Relaxed structures: BeCdGeO4

In BeCdGeO4, every Ge atom was replaced by Si or Sn. Each began in the structure of BeCdGeO4, and the atoms and the lattice relaxed within its symmetry.

BeCdGeO4 (I-4), relaxed in PBEsol (VASP):
{"group": "I-4", "cell": {"a": 4.809, "c": 7.288}, "sites": [["Be", "2d", 0, 0.5, 0.75], ["Cd", "2a", 0, 0, 0], ["Ge", "2b", 0, 0, 0.5], ["O", "8g", 0.1606, 0.2612, 0.6328]]}

BeCdGeO4 (I-4), relaxed in r2SCAN+D3(BJ) (VASP):
{"group": "I-4", "cell": {"a": 4.82, "c": 7.191}, "sites": [["Be", "2d", 0, 0.5, 0.75], ["Cd", "2a", 0, 0, 0], ["Ge", "2b", 0, 0, 0.5], ["O", "8g", 0.1594, 0.2603, 0.6334]]}

BeCdGeO4 (I-4), relaxed in TM (VASP):
{"group": "I-4", "cell": {"a": 4.856, "c": 7.113}, "sites": [["Be", "2d", 0, 0.5, 0.75], ["Cd", "2a", 0, 0, 0], ["Ge", "2b", 0, 0, 0.5], ["O", "8g", 0.1615, 0.2585, 0.636]]}

BeCdSiO4 (I-4), relaxed in PBEsol (VASP):
{"group": "I-4", "cell": {"a": 4.686, "c": 7.235}, "sites": [["Be", "2d", 0, 0.5, 0.75], ["Cd", "2a", 0, 0, 0], ["O", "8g", 0.1471, 0.2504, 0.6272], ["Si", "2b", 0, 0, 0.5]]}

BeCdSiO4 (I-4), relaxed in r2SCAN (VASP):
{"group": "I-4", "cell": {"a": 4.702, "c": 7.183}, "sites": [["Be", "2d", 0, 0.5, 0.75], ["Cd", "2a", 0, 0, 0], ["O", "8g", 0.1441, 0.2496, 0.627], ["Si", "2b", 0, 0, 0.5]]}

BeCdSiO4 (I-4), relaxed in TM (VASP):
{"group": "I-4", "cell": {"a": 4.721, "c": 7.09}, "sites": [["Be", "2d", 0, 0.5, 0.75], ["Cd", "2a", 0, 0, 0], ["O", "8g", 0.1471, 0.2476, 0.6296], ["Si", "2b", 0, 0, 0.5]]}

BeCdSnO4 (I-4), relaxed in PBEsol (VASP):
{"group": "I-4", "cell": {"a": 5.026, "c": 7.404}, "sites": [["Be", "2d", 0, 0.5, 0.75], ["Cd", "2a", 0, 0, 0], ["O", "8g", 0.1769, 0.2844, 0.6376], ["Sn", "2b", 0, 0, 0.5]]}

BeCdSnO4 (I-4), relaxed in r2SCAN (VASP):
{"group": "I-4", "cell": {"a": 5.041, "c": 7.403}, "sites": [["Be", "2d", 0, 0.5, 0.75], ["Cd", "2a", 0, 0, 0], ["O", "8g", 0.1742, 0.2843, 0.6368], ["Sn", "2b", 0, 0, 0.5]]}

BeCdSnO4 (I-4), relaxed in r2SCAN+D3(BJ) (VASP):
{"group": "I-4", "cell": {"a": 5.033, "c": 7.331}, "sites": [["Be", "2d", 0, 0.5, 0.75], ["Cd", "2a", 0, 0, 0], ["O", "8g", 0.1757, 0.2835, 0.6379], ["Sn", "2b", 0, 0, 0.5]]}

BeCdSnO4 (I-4), relaxed in TM (VASP):
{"group": "I-4", "cell": {"a": 5.069, "c": 7.236}, "sites": [["Be", "2d", 0, 0.5, 0.75], ["Cd", "2a", 0, 0, 0], ["O", "8g", 0.1784, 0.2815, 0.6411], ["Sn", "2b", 0, 0, 0.5]]}

BeCdSiO4 (I-4), held on the lattice of BeCdGeO4, relaxed in HSE06 (VASP):
{"group": "I-4", "cell": {"a": 4.809, "c": 7.338}, "sites": [["Be", "2d", 0, 0.5, 0.75], ["Cd", "2a", 0, 0, 0], ["O", "8g", 0.135, 0.2529, 0.6227], ["Si", "2b", 0, 0, 0.5]]}

BeCdSiO4 (I-4), held on the lattice of BeCdGeO4, relaxed in PBEsol (VASP):
{"group": "I-4", "cell": {"a": 4.809, "c": 7.288}, "sites": [["Be", "2d", 0, 0.5, 0.75], ["Cd", "2a", 0, 0, 0], ["O", "8g", 0.1396, 0.2528, 0.6241], ["Si", "2b", 0, 0, 0.5]]}

BeCdSiO4 (I-4), held on the lattice of BeCdGeO4, relaxed in r2SCAN (VASP):
{"group": "I-4", "cell": {"a": 4.827, "c": 7.257}, "sites": [["Be", "2d", 0, 0.5, 0.75], ["Cd", "2a", 0, 0, 0], ["O", "8g", 0.1363, 0.2517, 0.6239], ["Si", "2b", 0, 0, 0.5]]}

BeCdSiO4 (I-4), held on the lattice of BeCdGeO4, relaxed in TM (VASP):
{"group": "I-4", "cell": {"a": 4.857, "c": 7.11}, "sites": [["Be", "2d", 0, 0.5, 0.75], ["Cd", "2a", 0, 0, 0], ["O", "8g", 0.1393, 0.25, 0.6266], ["Si", "2b", 0, 0, 0.5]]}
